Relaxed structures: Mg5In6Ga

The amount of Cd in Mg5In6Ga was varied, by putting it in place of one Mg atom (site 3 of 3) in cells of 36, 24 and 12 atoms. In each cell the atoms and the lattice relaxed.

Mg5In6Ga (Immm), relaxed in HSE06:
{"group": "Immm", "cell": {"a": 4.543, "b": 8.925, "c": 13.597}, "sites": [["Ga", "2d", 0, 0.5, 0], ["In", "4h", 0, 0.2593, 0.5], ["In", "8l", 0, 0.2475, 0.1671], ["Mg", "2a", 0, 0, 0], ["Mg", "4i", 0, 0, 0.3453], ["Mg", "4j", 0, 0.5, 0.3277]]}

Cd substituting for Mg (site 3 of 3) in Mg5In6Ga (Immm), 6.67% Cd, relaxed in r2SCAN:
{"group": "Imm2", "cell": {"a": 8.935, "b": 13.497, "c": 13.51}, "sites": [["Cd", "2a", 0, 0, 0.1774], ["Ga", "2a", 0, 0, 0.4973], ["Ga", "4d", 0, 0.3326, 0.4992], ["In", "4c", 0.2403, 0.5, 0.8332], ["In", "4c", 0.2413, 0, 0.9998], ["In", "4c", 0.2461, 0.5, 0.1674], ["In", "8e", 0.2373, 0.3329, 0.9997], ["In", "8e", 0.2462, 0.1671, 0.8327], ["In", "8e", 0.2498, 0.167, 0.1666], ["Mg", "2a", 0, 0, 0.8283], ["Mg", "2b", 0, 0.5, 0.002], ["Mg", "2b", 0, 0.5, 0.3463], ["Mg", "2b", 0, 0.5, 0.6528], ["Mg", "4d", 0, 0.1637, 0.0024], ["Mg", "4d", 0, 0.1639, 0.6511], ["Mg", "4d", 0, 0.1649, 0.3465], ["Mg", "4d", 0, 0.3313, 0.8278], ["Mg", "4d", 0, 0.3324, 0.1727]]}

Cd substituting for Mg (site 3 of 3) in Mg5In6Ga (Immm), 6.67% Cd, relaxed in PBEsol:
{"group": "Imm2", "cell": {"a": 8.823, "b": 13.472, "c": 13.54}, "sites": [["Cd", "2b", 0, 0.5, 0.8245], ["Ga", "2b", 0, 0.5, 0.5025], ["Ga", "4d", 0, 0.1675, 0.5008], ["In", "4c", 0.2419, 0, 0.1666], ["In", "4c", 0.2435, 0.5, 0.0002], ["In", "4c", 0.2469, 0, 0.833], ["In", "8e", 0.2397, 0.1672, 0.0003], ["In", "8e", 0.2472, 0.3329, 0.1668], ["In", "8e", 0.2497, 0.1666, 0.3336], ["Mg", "2a", 0, 0, 0.3449], ["Mg", "2a", 0, 0, 0.6563], ["Mg", "2a", 0, 0, 0.9981], ["Mg", "2b", 0, 0.5, 0.1709], ["Mg", "4d", 0, 0.1677, 0.8282], ["Mg", "4d", 0, 0.1684, 0.1712], ["Mg", "4d", 0, 0.3356, 0.6566], ["Mg", "4d", 0, 0.3357, 0.3462], ["Mg", "4d", 0, 0.3364, 0.9973]]}

Cd substituting for Mg (site 3 of 3) in Mg5In6Ga (Immm), 6.67% Cd, relaxed in HSE06:
{"group": "Imm2", "cell": {"a": 8.97, "b": 13.582, "c": 13.604}, "sites": [["Cd", "2a", 0, 0, 0.8241], ["Ga", "2a", 0, 0, 0.5021], ["Ga", "4d", 0, 0.3329, 0.5006], ["In", "4c", 0.2412, 0.5, 0.1665], ["In", "4c", 0.2429, 0, 0.0006], ["In", "4c", 0.2464, 0.5, 0.8327], ["In", "8e", 0.2387, 0.3329, 0.0003], ["In", "8e", 0.2465, 0.1672, 0.1672], ["In", "8e", 0.2499, 0.3331, 0.3335], ["Mg", "2a", 0, 0, 0.1714], ["Mg", "2b", 0, 0.5, 0.3448], ["Mg", "2b", 0, 0.5, 0.6564], ["Mg", "2b", 0, 0.5, 0.9978], ["Mg", "4d", 0, 0.164, 0.998], ["Mg", "4d", 0, 0.1642, 0.3463], ["Mg", "4d", 0, 0.1651, 0.6556], ["Mg", "4d", 0, 0.3317, 0.1718], ["Mg", "4d", 0, 0.3322, 0.8278]]}

Cd substituting for Mg (site 3 of 3) in Mg5In6Ga (Immm), 10% Cd, relaxed in r2SCAN:
24
Lattice="-2.2964 4.4421 6.7538 -2.2964 -4.4421 6.7538 9.0799 0 -0.0353" pbc="T T T"
Mg 0.034 0 0.044
Mg 4.504 0 0.04
Mg 6.795 0 2.308
Cd 2.258 0 2.376
In 2.258 -2.305 4.482
In 6.792 -2.249 4.466
In 6.792 2.249 4.466
In 2.258 2.305 4.482
Mg 0.014 0 4.634
Mg 4.503 0 4.655
In -0.025 -2.296 6.743
In 4.513 -2.344 6.721
Ga 2.24 0 6.696
Ga 6.794 0 6.681
In -0.025 2.296 6.743
In 4.513 2.344 6.721
Mg -0.037 0 8.81
Mg 4.498 0 8.757
In -2.322 -2.21 9.006
In 2.243 -2.222 8.985
In -2.322 2.21 9.006
In 2.243 2.222 8.985
Mg -2.333 0 11.191
Mg 2.249 0 11.164

Cd substituting for Mg (site 3 of 3) in Mg5In6Ga (Immm), 10% Cd, relaxed in PBEsol:
24
Lattice="-2.2782 4.4006 6.7508 -2.2782 -4.4006 6.7508 9.0528 0 -0.0201" pbc="T T T"
Mg 0.032 0 0.042
Mg 4.492 0 0.047
Mg 6.781 0 2.306
Cd 2.259 0 2.355
In 2.258 -2.269 4.491
In 6.779 -2.217 4.483
In 6.779 2.217 4.483
In 2.258 2.269 4.491
Mg 0.027 0 4.605
Mg 4.487 0 4.621
In -0.015 -2.257 6.744
In 4.512 -2.298 6.73
Ga 2.25 0 6.707
Ga 6.773 0 6.698
In -0.015 2.257 6.744
In 4.512 2.298 6.73
Mg -0.022 0 8.838
Mg 4.503 0 8.806
In -2.293 -2.19 9
In 2.249 -2.196 8.986
In -2.293 2.19 9
In 2.249 2.196 8.986
Mg -2.305 0 11.2
Mg 2.257 0 11.181

Cd substituting for Mg (site 3 of 3) in Mg5In6Ga (Immm), 10% Cd, relaxed in HSE06:
24
Lattice="-2.3044 4.4563 6.8005 -2.3044 -4.4563 6.8005 9.1426 0 -0.025" pbc="T T T"
Mg 0.026 0 0.034
Mg 4.542 0 0.044
Mg 6.845 0 2.323
Cd 2.28 0 2.378
In 2.278 -2.305 4.521
In 6.844 -2.252 4.507
In 2.278 2.305 4.521
In 6.844 2.252 4.507
Mg 0.016 0 4.645
Mg 4.54 0 4.662
Ga 6.84 0 6.742
In -0.018 -2.293 6.79
In 4.553 -2.336 6.777
Ga 2.267 0 6.752
In -0.018 2.293 6.79
In 4.553 2.336 6.777
Mg -0.029 0 8.9
Mg 4.544 0 8.865
In -2.326 -2.219 9.069
In 2.27 -2.223 9.051
In -2.326 2.219 9.069
In 2.27 2.223 9.051
Mg -2.332 0 11.279
Mg 2.274 0 11.255

Cd substituting for Mg (site 3 of 3) in Mg5In6Ga (Immm), 20% Cd, relaxed in r2SCAN:
12
Lattice="4.5064 0 0 -2.2532 4.4865 6.7477 2.2532 -4.4865 6.7477" pbc="T T T"
Mg 0 0 0.108
Cd 2.253 0 2.385
In 2.253 -2.31 4.501
In 2.253 2.31 4.501
Mg 0 0 4.6
In 4.506 -2.306 6.739
Ga 2.253 0 6.663
In 0 2.306 6.739
Mg 0 0 8.797
In 2.253 -2.194 8.99
In 2.253 2.194 8.99
Mg 2.253 0 11.211

Cd substituting for Mg (site 3 of 3) in Mg5In6Ga (Immm), 20% Cd, relaxed in PBEsol:
12
Lattice="4.4954 0 0 -2.2477 4.4459 6.7294 2.2477 -4.4459 6.7294" pbc="T T T"
Mg 0 0 0.112
Cd 2.248 0 2.359
In 2.248 -2.28 4.492
In 2.248 2.28 4.492
Mg 0 0 4.553
In 4.495 -2.27 6.722
Ga 2.248 0 6.651
In 0 2.27 6.722
Mg 0 0 8.801
In 2.248 -2.174 8.964
In 2.248 2.174 8.964
Mg 2.248 0 11.191

Cd substituting for Mg (site 3 of 3) in Mg5In6Ga (Immm), 20% Cd, relaxed in HSE06:
12
Lattice="4.5446 0 0 -2.2723 4.4984 6.7967 2.2723 -4.4984 6.7967" pbc="T T T"
Mg 0 0 0.099
Cd 2.272 0 2.388
In 2.272 -2.312 4.536
In 2.272 2.312 4.536
Mg 0 0 4.614
Ga 2.272 0 6.718
In 4.545 -2.3 6.788
In 0 2.3 6.788
Mg 0 0 8.892
In 2.272 -2.197 9.054
In 2.272 2.197 9.054
Mg 2.272 0 11.298
